Crystal record: BeZnHg3Te5 (Pm)

This crystal was built from BeZn4Te5 (R3m; itself made from ZnTe by substitution) by replacing 75% of the Zn by Hg in an ordered pattern.

Structure relaxed by r2SCAN in the program VASP. Also run on that structure: the hybrid HSE06 (VASP).

Computing times, on virtual CPUs of a shared Intel Xeon server
Method | k-points | One run
r2SCAN (VASP) | 5×3×1 | 6 min on 8 CPUs
LC-ωPBE (VASP) | 3×2×1 | 6.6 min on 12 CPUs
HSE06 (VASP) | 3×2×1 | 6.9 min on 12 CPUs
One run is the wall time to compute the 20-atom cell from scratch, at fixed geometry with those k-points, plus any analysis of its bands, orbitals and charges, which differs between methods.

Spin-orbit coupling is left out of the properties listed below, though the crystal holds Hg and Te. Optical values are for the mean permittivity over polarisations, from direct transitions, broadened by 0.1 eV or more, and lack excitons, local fields and phonons. They have a k-mesh of their own (8×4×2), which can leave them a few per cent off. For HSE06 they come from the transitions of r2SCAN, all moved by the difference between the direct gaps, which can jump by a few tenths of an eV where that gap changes its k-point or its bands. The onset of absorption is not the band gap. In tests on known crystals, it was typically 23% too low in PBEsol and 8% too low in r2SCAN, but 9% too high with the hybrid HSE06.

The crystal is monoclinic (Pm). Its primitive cell in extended XYZ format, in Å:
20
Lattice="4.4556 0 0 0 -7.7144 0.0081 0 2.5906 -18.286" pbc="T T T"
Be 2.228 -6.419 -9.114
Be 0 -2.564 -9.124
Hg 0 -5.161 -1.773
Hg 0 -0.007 -5.602
Hg 2.228 -3.838 -5.569
Hg 0 -5.118 -12.582
Hg 2.228 -1.341 -12.608
Hg 0 0.066 -16.457
Zn 2.228 -1.237 -1.892
Zn 2.228 -3.859 -16.433
Te 0 -0.089 -2.798
Te 2.228 -3.733 -2.775
Te 2.228 -6.413 -6.686
Te 0 -2.573 -6.709
Te 0 -5.128 -9.776
Te 2.228 -1.286 -9.786
Te 0 0.005 -13.657
Te 2.228 -3.889 -13.792
Te 2.228 1.438 -17.532
Te 0 -2.653 -17.253

At 0 K, the machine-learned potential PET-OMAD-S finds a vibration that is very soft or unstable. Its r2SCAN energy of mixing from BeZn4Te5 and BeHg4Te5 in the R3m structure is +7 meV/atom.

Property | Method and value
Band gap (eV) | r2SCAN gives 0.32, HSE06 gives 0.78
Formation energy (eV/atom) | r2SCAN gives −0.264
Volume per atom (Å³) | r2SCAN gives 31.42
Onset of strong absorption (10 per μm), in eV | r2SCAN gives 1.84, HSE06 gives 2.18

In r2SCAN the gap is direct in this ordered cell; the valence edge is mainly Te p; the conduction edge is mainly Hg s and Te s. LC-ωPBE typically makes a semiconductor's gap 4.5 eV too wide. The hybrid LC-ωPBE in the program VASP disagrees on the band gap, giving 5.18 eV. WC in the program Quantum ESPRESSO disagrees on the band gap, giving 0.00 eV.